Monoclinic K3CoTi7O17 from first principles

The starting structure is that of K3Ti8O17 (Cm), with the Ti on one of its sites replaced by Co.

Method
VASP relaxed the atoms and the lattice in PBE+U, with PBE PAW potentials (O, K_sv, Ti_pv, Co), a 520 eV cutoff, Gaussian smearing of 0.05 eV, U = 3.32 eV on Co d and 6×6×2 k-points along the computed cell's own vectors. r2SCAN was run once at that geometry, with no U, from the same starting spins. The spins are collinear and spin–orbit coupling is left out, so no moment has an orbital part. An atom's moment is the part within a sphere round it, so the atoms' moments needn't add up to the cell's.

Computing times, on virtual CPUs of a shared server
Method | k-points | Work | Runs | Total CPU time
PBE+U (VASP) | 6×6×2 | 1 cell of 28 atoms, relaxed | 5 | 4.3 h
r2SCAN (VASP) | 6×6×2 | 1 cell of 28 atoms, fixed geometry | 1 | 3 h
A total includes any relaxation, mostly from another method's geometry, and further runs for band edges, spin states, other properties or references, whose cells and meshes can differ.

The PBE+U formation energy is against the pure elements, each relaxed by the same method but with no U on Co. It includes the fitted corrections of Wang et al. (2021) that the Materials Project uses: −0.687 eV for each O and −1.638 eV for each Co. In a test on known compounds, such values lay typically 0.05 eV per atom from measured enthalpies, and over 0.18 in one case of ten. It doesn't show whether the crystal is stable against other compounds.

Structure
The crystal is monoclinic (Cm). Its 28-atom cell in POSCAR format:
K3CoTi7O17
1.0
0 -3.8306 0
-7.8796 1.9153 0.0652
1.2124 0 -12.0185
O K Ti Co
17 3 7 1
Direct
0.8282 0.6563 0.0647
0.1645 0.329 0.9301
0.7306 0.4612 0.5637
0.2738 0.5476 0.4358
0.6358 0.2716 0.0832
0.3623 0.7245 0.9137
0.6869 0.3737 0.3216
0.3125 0.625 0.6734
0.8969 0.7937 0.5386
0.1091 0.2181 0.4624
0.9978 0.9957 0.0001
0.8486 0.6973 0.2921
0.1512 0.3025 0.6998
0.7701 0.5401 0.8156
0.2288 0.4576 0.1797
0.9339 0.8677 0.779
0.0646 0.1293 0.2189
0.5515 0.103 0.8354
0.4433 0.8867 0.1855
0.5302 0.0604 0.5573
0.845 0.6899 0.6724
0.1513 0.3027 0.3304
0.7565 0.513 0.17
0.2331 0.4662 0.8205
0.8835 0.767 0.9287
0.1087 0.2175 0.0706
0.8047 0.6094 0.4263
0.2096 0.4192 0.5695

Spin moments in μB, in the same order of atoms:
PBE+U: 0.00 0.00 0.00 0.00 0.00 0.00 0.00 0.00 0.00 0.00 0.00 0.00 0.00 0.00 0.00 0.00 0.00 0.00 0.00 0.00 0.00 0.00 0.00 0.00 0.00 0.00 0.00 0.00
r2SCAN: 0.00 0.00 0.00 0.00 0.00 0.00 0.00 0.00 0.00 0.00 0.00 0.00 0.00 0.00 0.00 0.00 0.00 0.00 0.00 0.00 0.00 0.00 0.00 0.00 0.00 0.00 0.00 0.00

Results
Net spin moment of the 28-atom cell: PBE+U gives 0.00 μB, r2SCAN gives 0.01 μB
Formation energy: PBE+U gives −3.114 eV/atom
Volume: PBE+U gives 12.95 Å³ per atom

In PBE+U the state given has no atom with a moment of 0.1 μB or more, and a gap at the computed k-points. Its spins started with sizes of 0.6 μB on Ti and 4 μB on Co. The crystal was relaxed from a start with parallel spins. No antiparallel start was tried, and one might keep its moments. The relaxation kept the symmetry of the atoms and their starting spins. Any distortions of under 0.02 Å were then averaged out.